Relaxed structures: InGa2Al3As2P4

In InGa2Al3As2P4, every Al atom was replaced by B or Sb. Each began in the structure of InGa2Al3As2P4, and the atoms and the lattice relaxed within its symmetry.

InGa2Sb3As2P4 (P1), held on the lattice of InGa2Al3As2P4, relaxed in PBEsol:
12
Lattice="-1.9754 -1.1355 -6.44 0.0042 -6.8508 0.0054 -5.9372 -3.4218 0.006" pbc="T T T"
Sb -2.426 -2.22 -5.952
As -6.476 -9.963 -5.764
P -4.846 -8.264 -5.267
P -4.94 -4.795 -5.218
In -2.28 -6.012 -3.573
P -4.563 -7.341 -3.254
Ga -6.138 -5.554 -3.289
As -2.329 -3.374 -2.957
P -6.38 -10.475 -1.97
Ga -4.361 -9.24 -1.863
Sb -0.959 -3.759 -0.568
Sb -3.727 -5.442 -0.5
